Ti4Zn (I4/mmm)

This crystal was modelled from Ti4Pd (I4/mmm) by replacing Pd by Zn.

The DFT code relaxed the cell in r2SCAN, with the DFT code's soft PAW datasets, plane waves to 500 eV, Gaussian smearing of 0.1 eV. A copy was also relaxed with the hybrid HSE06.

Computing times, on virtual CPUs of a shared AMD EPYC server
Method | k-points | One run
r2SCAN | 12×12×12 | 55 s on 1 CPU
r2SCAN+SOC | 12×12×12 | 1.9 min on 2 CPUs
HSE06 | 10×10×10 | 38 s on 8 CPUs
One run is the wall time to compute the 5-atom cell from scratch, at fixed geometry with those k-points, plus any analysis of its bands, orbitals and charges, which differs between methods.

The cell's proportions changed by 27% as it relaxed. The plasma energy is the unscreened one, from the bands' slopes on the Fermi surface, which was sampled on a fine grid of its own, and not on the k-mesh. It is not the plasmon's energy, which is shifted by transitions between bands. Among metals that have been measured, Drude fits to optical data mostly come within 10% of such values for simple and noble metals. They are up to about 40% lower for transition metals and their compounds, and lower still for strongly correlated ones. The mean over directions is a root mean square. The resistivity is only the part that phonons cause in a perfect, ordered crystal, by the Boltzmann equation with harmonic phonons and no thermal expansion. In tests, half of 74 compounds measured 1.1 to 2 times r2SCAN's value, or 1.2 to 2.1 times PBEsol's, in part from their defects. A quarter measured more, carbides often several times as much, and a few about a third less than was computed. With a mean free path under about 3 nm a real metal's resistivity begins to saturate. That is left out, and may be why PBEsol puts titanium's and vanadium's about 25% high. Vanadium's is 60% high in r2SCAN, which makes its coupling too strong. The mean over directions is the inverse of the mean conductivity, and is near a polycrystal's value. HSE06 tends to make a metal's bands too wide and its moments too large, so a GGA is often nearer to measurement.

Property | r2SCAN | HSE06
Formation energy (eV/atom) | −0.080 | −0.059
Volume per atom (Å³) | 16.56 | 16.66
Resistivity from phonons at 300 K (mean over directions), in μΩ cm | 65 | n/a
Drude plasma energy (mean over directions), in eV | 3.60 | n/a

It has no band gap in r2SCAN, and the states at the Fermi level are mainly Ti d. It has none in HSE06 either.

At 0 K, r2SCAN finds no imaginary vibration in a supercell of 625 atoms.

The crystal is tetragonal (I4/mmm). Its primitive cell in POSCAR format:
Ti4Zn
1.0
0 -2.8831 0
-2.8831 0 0
1.4416 -1.4416 -9.9611
Ti Zn
4 1
Direct
0.1974 0.8026 0.6053
0.8026 0.1974 0.3947
0.4048 0.5952 0.1903
0.5952 0.4048 0.8097
0 0 0